Relaxed structures: In2Ga2AlN5

In In2Ga2AlN5, every In atom was replaced by Sc, Y or Bi. Each began in the structure of In2Ga2AlN5, and the atoms and the lattice relaxed within its symmetry.

Bi2Ga2AlN5 (I-4m2), held on the lattice of In2Ga2AlN5, relaxed in PBEsol:
{"group": "I-4m2", "cell": {"a": 3.288, "c": 23.481}, "sites": [["Al", "2a", 0, 0, 0], ["Bi", "4e", 0, 0, 0.3973], ["Ga", "4e", 0, 0, 0.2091], ["N", "2d", 0, 0.5, 0.75], ["N", "4f", 0, 0.5, 0.1686], ["N", "4f", 0, 0.5, 0.5361]]}
